Relaxed structures: InGaN2

In InGaN2, every In atom was replaced by Al, Sc or Y. Each began in the structure of InGaN2, and the atoms and the lattice relaxed within its symmetry.

ScGaN2 (P3m1), held on the lattice of InGaN2, relaxed in r2SCAN (VASP):
{"group": "P3m1", "cell": {"a": 3.365, "c": 5.508}, "sites": [["Ga", "1a", 0, 0, 0.4944], ["N", "1a", 0, 0, 0.134], ["N", "1b", "1/3", "2/3", 0.6064], ["Sc", "1b", "1/3", "2/3", 0.0052]]}
